Relaxed structures: CdZnGeO4

One point defect at a time was put into CdZnGeO4: Ge vacancy; Ge interstitial. The perfect cell has 28 atoms. Its lattice was held, and the atoms relaxed.

CdZnGeO4 (I212121), relaxed in r2SCAN (VASP):
{"group": "I2_12_12_1", "cell": {"a": 6.927, "b": 7.023, "c": 7.583}, "sites": [["Cd", "4a", 0.0974, 0.5, 0.25], ["Ge", "4b", 0.25, 0.0992, 0], ["O", "8d", 0.0331, 0.0318, 0.512], ["O", "8d", 0.2488, 0.2323, 0.8018], ["Zn", "4c", 0, 0.25, 0.6733]]}

CdZnGeO4 (I212121), relaxed in PBEsol (VASP):
{"group": "I2_12_12_1", "cell": {"a": 6.922, "b": 7.094, "c": 7.522}, "sites": [["Cd", "4b", 0.25, 0.1554, 0.5], ["Ge", "4a", 0.149, 0.5, 0.25], ["O", "8d", 0.0134, 0.4945, 0.0496], ["O", "8d", 0.2195, 0.2866, 0.7599], ["Zn", "4c", 0, 0.25, 0.9242]]}

A neutral Ge vacancy in CdZnGeO4 (I212121), 28-atom cell, spin-polarized, relaxed in r2SCAN (VASP):
27
Lattice="7.0233 0 0 0 0 -6.9265 0 7.5829 0" pbc="T T T"
O 3.277 3.812 -6.681
Cd 0 5.635 -6.301
O 5.142 2.266 -5.23
Ge 4.222 3.791 -5.195
O 5.142 5.317 -5.16
O 1.919 5.814 -5.241
O 1.919 1.769 -5.149
Cd 0 1.948 -4.089
O 3.277 3.771 -3.709
Zn 1.865 5.132 -3.378
Zn 5.328 6.164 -3.356
O 3.572 7.046 -3.345
O 0.193 3.995 -3.224
O 6.815 7.465 -3.244
Cd 3.502 1.649 -3.115
O 5.372 2.283 -1.893
O 1.654 1.5 -1.82
Ge 0.711 0 -1.732
Ge 6.29 3.791 -1.732
O 5.372 5.3 -1.571
O 1.654 6.083 -1.644
Cd 3.502 5.934 -0.348
O 6.815 0.118 -0.219
O 0.193 3.588 -0.239
O 3.572 0.536 -0.118
Zn 5.328 1.419 -0.107
Zn 1.865 2.451 -0.085

A neutral Ge vacancy in CdZnGeO4 (I212121), 28-atom cell, spin-polarized, relaxed in PBEsol (VASP):
27
Lattice="6.922 0 0 0 0 -7.094 0 7.522 0" pbc="T T T"
O 3.282 3.806 -6.845
Cd 0.077 5.582 -6.411
O 5.133 2.243 -5.389
O 1.991 5.729 -5.395
Ge 4.189 3.761 -5.321
O 5.133 5.279 -5.252
O 1.991 1.793 -5.246
Cd 0.077 1.94 -4.23
O 3.282 3.716 -3.796
Zn 1.903 5.164 -3.496
Zn 5.148 6.12 -3.431
O 3.362 6.901 -3.448
O 0.246 3.945 -3.276
O 6.636 7.442 -3.3
Cd 3.427 1.567 -3.247
O 1.613 1.492 -1.85
O 5.275 2.254 -1.906
Ge 0.624 0 -1.774
Ge 6.226 3.761 -1.774
O 1.613 6.03 -1.697
O 5.275 5.268 -1.641
O 0.246 3.577 -0.271
Cd 3.427 5.955 -0.3
O 6.636 0.08 -0.247
O 3.362 0.621 -0.099
Zn 5.148 1.402 -0.116
Zn 1.903 2.358 -0.051

A neutral Ge interstitial in CdZnGeO4 (I212121), 28-atom cell, relaxed in r2SCAN (VASP):
29
Lattice="7.0233 0 0 0 0 -6.9265 0 7.5829 0" pbc="T T T"
Zn 2.105 1.715 -6.831
O 3.685 0.367 -6.677
O 2.704 3.754 -6.737
Ge 0.712 4.104 -6.705
O 0.283 2.398 -6.361
Cd 6.979 6.343 -5.736
O 4.811 5.406 -5.491
O 4.859 2.44 -5.364
Ge 3.892 3.884 -5.321
O 2.115 6.179 -5.15
Ge 3.1 0.03 -4.991
O 2.103 1.451 -4.768
Cd 6.901 1.956 -4.195
O 3.217 3.977 -3.711
O 4.094 7.551 -3.571
O 0.006 4.11 -3.546
Zn 1.69 5.118 -3.521
Zn 5.238 6.011 -3.55
O 6.867 7.348 -3.517
Cd 3.495 2.002 -2.808
O 5.502 2.339 -1.931
Ge 6.437 3.89 -1.859
O 5.2 5.17 -1.853
Ge 0.642 7.484 -1.921
O 1.617 1.369 -1.795
O 1.678 6.057 -1.796
Cd 3.603 5.949 -0.687
O 6.536 7.508 -0.568
Zn 5.491 1.545 -0.11

A neutral Ge interstitial in CdZnGeO4 (I212121), 28-atom cell, relaxed in PBEsol (VASP):
29
Lattice="6.922 0 0 0 0 -7.094 0 7.522 0" pbc="T T T"
Zn 2.107 1.696 -7.004
O 2.694 3.748 -6.891
Ge 0.708 4.085 -6.907
O 3.622 0.322 -6.82
O 0.292 2.376 -6.529
Cd 6.834 6.287 -5.921
O 4.723 5.417 -5.587
O 4.805 2.416 -5.501
Ge 3.834 3.865 -5.428
O 2.015 6.099 -5.246
Ge 3.048 7.515 -5.12
O 2.092 1.458 -4.908
Cd 6.83 1.938 -4.354
O 3.184 3.952 -3.803
O 4.024 7.472 -3.682
O 6.895 4.052 -3.63
Zn 1.649 5.092 -3.582
Zn 5.207 5.965 -3.617
O 6.789 7.329 -3.565
Cd 3.441 1.967 -2.924
O 5.366 2.307 -1.927
Ge 6.349 3.827 -1.915
O 5.152 5.16 -1.9
Ge 0.633 7.441 -1.949
O 1.629 1.379 -1.81
O 1.645 5.981 -1.833
Cd 3.561 5.88 -0.712
O 6.433 7.457 -0.582
Zn 5.397 1.554 -0.108
